Relaxed structures: Sr2Ag3Zn

In Sr2Ag3Zn, one Sr atom in 12 (next to 8 Ag and 4 Zn) was replaced by Na, Ba or Hf. All runs used one cell of 36 atoms, in which the atoms and the lattice relaxed.

Sr2Ag3Zn (Fmmm), relaxed in r2SCAN:
{"group": "Fmmm", "cell": {"a": 8.38, "b": 9.325, "c": 16.186}, "sites": [["Ag", "8i", 0, 0, 0.1712], ["Ag", "16m", 0, 0.2426, 0.4145], ["Sr", "8f", 0.25, 0.25, 0.25], ["Sr", "8g", 0.2469, 0, 0], ["Zn", "8i", 0, 0, 0.3331]]}

Sr2Ag3Zn (Fmmm), relaxed in PBEsol:
{"group": "Fmmm", "cell": {"a": 8.167, "b": 9.256, "c": 16.06}, "sites": [["Ag", "8i", 0, 0, 0.171], ["Ag", "16m", 0, 0.2429, 0.4146], ["Sr", "8f", 0.25, 0.25, 0.25], ["Sr", "8g", 0.2465, 0, 0], ["Zn", "8i", 0, 0, 0.3332]]}

Sr2Ag3Zn (Fmmm), relaxed in HSE06:
{"group": "Fmmm", "cell": {"a": 8.421, "b": 9.473, "c": 16.448}, "sites": [["Ag", "8i", 0, 0, 0.1709], ["Ag", "16m", 0, 0.2431, 0.4147], ["Sr", "8f", 0.25, 0.25, 0.25], ["Sr", "8g", 0.2467, 0, 0], ["Zn", "8i", 0, 0, 0.333]]}

Na substituting for Sr (next to 8 Ag and 4 Zn) in Sr2Ag3Zn (Fmmm), 1 in 12, relaxed in r2SCAN:
{"group": "F222", "cell": {"a": 9.303, "b": 16.16, "c": 24.976}, "sites": [["Ag", "8f", 0, 0.1713, 0.5], ["Ag", "16k", 0.0009, 0.1715, 0.1684], ["Ag", "16k", 0.2425, 0.0855, 0.668], ["Ag", "16k", 0.2427, 0.0856, 0], ["Ag", "16k", 0.2428, 0.0861, 0.3315], ["Na", "4c", 0.25, 0.25, 0.25], ["Sr", "4d", 0.25, 0.25, 0.75], ["Sr", "8g", 0, 0, 0.0849], ["Sr", "8g", 0, 0, 0.2489], ["Sr", "8g", 0, 0, 0.4169], ["Sr", "8h", 0.25, 0.25, 0.0849], ["Sr", "8h", 0.25, 0.25, 0.584], ["Zn", "8f", 0, 0.1671, 0], ["Zn", "16k", 0.0022, 0.1677, 0.3315]]}

Na substituting for Sr (next to 8 Ag and 4 Zn) in Sr2Ag3Zn (Fmmm), 1 in 12, relaxed in PBEsol:
{"group": "F222", "cell": {"a": 9.243, "b": 16.058, "c": 24.265}, "sites": [["Ag", "8f", 0, 0.1712, 0.5], ["Ag", "16k", 0.0008, 0.1713, 0.1685], ["Ag", "16k", 0.2426, 0.0854, 0.6679], ["Ag", "16k", 0.2431, 0.0855, 0], ["Ag", "16k", 0.2432, 0.086, 0.3311], ["Na", "4c", 0.25, 0.25, 0.25], ["Sr", "4d", 0.25, 0.25, 0.75], ["Sr", "8g", 0, 0, 0.085], ["Sr", "8g", 0, 0, 0.2487], ["Sr", "8g", 0, 0, 0.4171], ["Sr", "8h", 0.25, 0.25, 0.0851], ["Sr", "8h", 0.25, 0.25, 0.5839], ["Zn", "8f", 0, 0.167, 0], ["Zn", "16k", 0.0022, 0.1676, 0.331]]}

Na substituting for Sr (next to 8 Ag and 4 Zn) in Sr2Ag3Zn (Fmmm), 1 in 12, relaxed in HSE06:
{"group": "F222", "cell": {"a": 9.448, "b": 16.432, "c": 25.11}, "sites": [["Ag", "8f", 0, 0.1711, 0.5], ["Ag", "16k", 0.0008, 0.1713, 0.1682], ["Ag", "16k", 0.243, 0.0853, 0.668], ["Ag", "16k", 0.2431, 0.0854, 0], ["Ag", "16k", 0.2432, 0.0859, 0.3316], ["Na", "4c", 0.25, 0.25, 0.25], ["Sr", "4d", 0.25, 0.25, 0.75], ["Sr", "8g", 0, 0, 0.0849], ["Sr", "8g", 0, 0, 0.2489], ["Sr", "8g", 0, 0, 0.417], ["Sr", "8h", 0.25, 0.25, 0.0847], ["Sr", "8h", 0.25, 0.25, 0.584], ["Zn", "8f", 0, 0.1671, 0], ["Zn", "16k", 0.0022, 0.1677, 0.3316]]}

Ba substituting for Sr (next to 8 Ag and 4 Zn) in Sr2Ag3Zn (Fmmm), 1 in 12, relaxed in r2SCAN:
{"group": "F222", "cell": {"a": 9.342, "b": 16.229, "c": 25.261}, "sites": [["Ag", "8f", 0, 0.1712, 0.5], ["Ag", "16k", 0.0013, 0.1709, 0.8361], ["Ag", "16k", 0.2425, 0.0846, 0.3361], ["Ag", "16k", 0.2425, 0.0854, 0.9998], ["Ag", "16k", 0.2426, 0.0854, 0.6668], ["Ba", "4c", 0.25, 0.25, 0.25], ["Sr", "4d", 0.25, 0.25, 0.75], ["Sr", "8g", 0, 0, 0.0838], ["Sr", "8g", 0, 0, 0.2491], ["Sr", "8g", 0, 0, 0.4183], ["Sr", "8h", 0.25, 0.25, 0.0819], ["Sr", "8h", 0.25, 0.25, 0.5829], ["Zn", "8f", 0, 0.1668, 0], ["Zn", "16k", 0.0015, 0.1663, 0.6638]]}

Ba substituting for Sr (next to 8 Ag and 4 Zn) in Sr2Ag3Zn (Fmmm), 1 in 12, relaxed in PBEsol:
{"group": "F222", "cell": {"a": 9.267, "b": 16.098, "c": 24.623}, "sites": [["Ag", "8f", 0, 0.171, 0.5], ["Ag", "16k", 0.0012, 0.1707, 0.836], ["Ag", "16k", 0.2429, 0.0853, 0.9999], ["Ag", "16k", 0.2429, 0.0846, 0.3362], ["Ag", "16k", 0.2429, 0.0854, 0.6668], ["Ba", "4c", 0.25, 0.25, 0.25], ["Sr", "4d", 0.25, 0.25, 0.75], ["Sr", "8g", 0, 0, 0.084], ["Sr", "8g", 0, 0, 0.2489], ["Sr", "8g", 0, 0, 0.4184], ["Sr", "8h", 0.25, 0.25, 0.082], ["Sr", "8h", 0.25, 0.25, 0.5828], ["Zn", "8f", 0, 0.1668, 0], ["Zn", "16k", 0.0012, 0.1664, 0.6639]]}

Ba substituting for Sr (next to 8 Ag and 4 Zn) in Sr2Ag3Zn (Fmmm), 1 in 12, relaxed in HSE06:
{"group": "F222", "cell": {"a": 9.487, "b": 16.5, "c": 25.378}, "sites": [["Ag", "8f", 0, 0.1709, 0.5], ["Ag", "16k", 0.0014, 0.1705, 0.8361], ["Ag", "16k", 0.243, 0.0844, 0.3362], ["Ag", "16k", 0.243, 0.0852, 0.9999], ["Ag", "16k", 0.243, 0.0853, 0.6668], ["Ba", "4c", 0.25, 0.25, 0.25], ["Sr", "4d", 0.25, 0.25, 0.75], ["Sr", "8g", 0, 0, 0.0839], ["Sr", "8g", 0, 0, 0.249], ["Sr", "8g", 0, 0, 0.4184], ["Sr", "8h", 0.25, 0.25, 0.082], ["Sr", "8h", 0.25, 0.25, 0.5828], ["Zn", "8f", 0, 0.1669, 0], ["Zn", "16k", 0.0014, 0.1665, 0.664]]}

Hf substituting for Sr (next to 8 Ag and 4 Zn) in Sr2Ag3Zn (Fmmm), 1 in 12, relaxed in r2SCAN:
{"group": "F222", "cell": {"a": 9.333, "b": 16.19, "c": 24.225}, "sites": [["Ag", "8f", 0, 0.1716, 0.5], ["Ag", "16k", 0.0041, 0.1712, 0.1785], ["Ag", "16k", 0.2381, 0.0869, 0.6681], ["Ag", "16k", 0.2429, 0.0858, 0.0003], ["Ag", "16k", 0.2441, 0.087, 0.3221], ["Hf", "4c", 0.25, 0.25, 0.25], ["Sr", "4d", 0.25, 0.25, 0.75], ["Sr", "8g", 0, 0, 0.0874], ["Sr", "8g", 0, 0, 0.2484], ["Sr", "8g", 0, 0, 0.4145], ["Sr", "8h", 0.25, 0.25, 0.0892], ["Sr", "8h", 0.25, 0.25, 0.5863], ["Zn", "8f", 0, 0.1669, 0], ["Zn", "16k", 0.0112, 0.1706, 0.3172]]}

Hf substituting for Sr (next to 8 Ag and 4 Zn) in Sr2Ag3Zn (Fmmm), 1 in 12, relaxed in PBEsol:
{"group": "F222", "cell": {"a": 9.295, "b": 16.065, "c": 23.538}, "sites": [["Ag", "8f", 0, 0.1712, 0.5], ["Ag", "16k", 0.0043, 0.1716, 0.1791], ["Ag", "16k", 0.2402, 0.0863, 0.6682], ["Ag", "16k", 0.2432, 0.0857, 0.9998], ["Ag", "16k", 0.2438, 0.0879, 0.3208], ["Hf", "4c", 0.25, 0.25, 0.25], ["Sr", "4d", 0.25, 0.25, 0.75], ["Sr", "8g", 0, 0, 0.0873], ["Sr", "8g", 0, 0, 0.2483], ["Sr", "8g", 0, 0, 0.4146], ["Sr", "8h", 0.25, 0.25, 0.0891], ["Sr", "8h", 0.25, 0.25, 0.5863], ["Zn", "8f", 0, 0.1668, 0], ["Zn", "16k", 0.0081, 0.1695, 0.3175]]}

Hf substituting for Sr (next to 8 Ag and 4 Zn) in Sr2Ag3Zn (Fmmm), 1 in 12, relaxed in HSE06:
{"group": "F222", "cell": {"a": 9.505, "b": 16.395, "c": 24.344}, "sites": [["Ag", "8f", 0, 0.171, 0.5], ["Ag", "16k", 0.0045, 0.1711, 0.1787], ["Ag", "16k", 0.2388, 0.0867, 0.6683], ["Ag", "16k", 0.2433, 0.0858, 0.0004], ["Ag", "16k", 0.2445, 0.0878, 0.3209], ["Hf", "4c", 0.25, 0.25, 0.25], ["Sr", "4d", 0.25, 0.25, 0.75], ["Sr", "8g", 0, 0, 0.0875], ["Sr", "8g", 0, 0, 0.2485], ["Sr", "8g", 0, 0, 0.4145], ["Sr", "8h", 0.25, 0.25, 0.0898], ["Sr", "8h", 0.25, 0.25, 0.5863], ["Zn", "8f", 0, 0.167, 0], ["Zn", "16k", 0.011, 0.1707, 0.317]]}
